Computed properties of Sn3CdS4 (Pm-3m)

Sn3CdS4 was modelled from Sn3ZnS4 (Pm-3m; itself made from Mg3ZnO4 by substitution) by replacing Zn by Cd.

Structure relaxed by PBEsol in the program VASP. Relaxed separately: the machine-learned potential PET-OMat-S and r2SCAN (VASP).

Computing times, on virtual CPUs of a shared Intel Xeon server
Method | k-points | One run
PBEsol (VASP) | 7×7×7 | 78 s on 1 CPU
r2SCAN (VASP) | 7×7×7 | 3.3 min on 1 CPU
PET-OMat-S | n/a | under 1 s on 1 CPU
One run is the wall time to compute the 8-atom cell from scratch, at fixed geometry with those k-points, plus any analysis of its bands, orbitals and charges, which differs between methods.

A machine-learned potential finds that this structure, once disturbed, distorts and gains at least 19 meV per atom. The formation energy's elemental references include the S8 molecule. The density of states is a broadened average over interpolated bands, and can be 20% or more from the value at the Fermi level itself.

The crystal is cubic (Pm-3m). Its primitive cell in POSCAR format:
Sn3CdS4
1.0
5.6582 0 0
0 5.6582 0
0 0 5.6582
S Cd Sn
4 1 3
Direct
0.5 0 0
0.5 0.5 0.5
0 0 0.5
0 0.5 0
0 0 0
0 0.5 0.5
0.5 0 0.5
0.5 0.5 0

At 0 K, local-orbital LDA in the program CP2K finds no imaginary vibration at the zone centre, though PET-OMat-S finds it unstable, with imaginary vibration at the zone centre (down to 45i cm⁻¹).

Property | PBEsol | PET-OMat-S | r2SCAN
Formation energy (eV/atom) | −0.459 | −0.420 | n/a
Volume per atom (Å³) | 22.64 | 24.03 | 23.30
Bulk modulus (GPa) | 65 | 58 | 64
Density of states at E_F (states/eV per atom) | 0.16 | n/a | 0.13
Shear modulus (GPa) | 28 | 27 | 32
Debye temperature from elasticity (K) | 267 | 263 | 284
Highest phonon at Γ (cm⁻¹) | n/a | 136 | n/a

It has no band gap in PBEsol, and the states at the Fermi level are mainly S p and Sn s. Local-orbital LDA in the program CP2K disagrees on the highest TO phonon at Γ, giving 171 cm⁻¹.